Crystal record: InCuSb (F-43m)

This crystal was built from InNiSb (F-43m) by replacing Ni by Cu.

VASP relaxed the cell in r2SCAN, with PBE PAW potentials (Cu, In_d, Sb), a 500 eV cutoff, Gaussian smearing of 0.1 eV. A copy was also relaxed with PBEsol (Quantum ESPRESSO), the machine-learned potential SevenNet-0 and OFR2 (VASP).

Computing times, on virtual CPUs of a shared AMD EPYC server
Method | k-points | One run
r2SCAN (VASP) | 11×11×11 | not given
PBEsol (Quantum ESPRESSO) | 11×11×11 | 92 s on 2 CPUs
OFR2 (VASP) | 11×11×11 | not given
SevenNet-0 | n/a | under 1 s on 1 CPU
One run is the wall time to compute the 3-atom cell from scratch, at fixed geometry with those k-points, plus any analysis of its bands, orbitals and charges, which differs between methods.

OFR2 is an orbital-free form of r2SCAN, made for metals, which takes the density's Laplacian in place of the kinetic energy density. The density of states is a broadened average over interpolated bands, and can be 20% or more from the value at the Fermi level itself.

{"space_group": "F-43m (No. 216)", "abc_angstrom": [6.432, 6.432, 6.432], "angles": [90, 90, 90], "sites": [["Cu", "4a", 0, 0, 0], ["In", "4c", 0.25, 0.25, 0.25], ["Sb", "4d", 0.25, 0.25, 0.75]]}

Formation energy (eV/atom): r2SCAN gives 0.010, PBEsol gives 0.024, SevenNet-0 gives 0.031, OFR2 gives 0.013
Volume per atom (Å³): r2SCAN gives 22.18, PBEsol gives 21.56, SevenNet-0 gives 22.68, OFR2 gives 21.69
Bulk modulus (GPa): r2SCAN gives 73, PBEsol gives 76, SevenNet-0 gives 59
Density of states at E_F (states/eV per atom): r2SCAN gives 0.39, PBEsol gives 0.44, OFR2 gives 0.42
Shear modulus (GPa): r2SCAN gives 14, SevenNet-0 gives 7
Debye temperature from elasticity (K): r2SCAN gives 162, SevenNet-0 gives 115
Highest phonon at Γ (cm⁻¹): PBEsol gives 127, SevenNet-0 gives 103

It has no band gap in r2SCAN, and the states at the Fermi level are mainly Cu d, Sb p and In s.

At 0 K, PBEsol finds no imaginary vibration at the zone centre.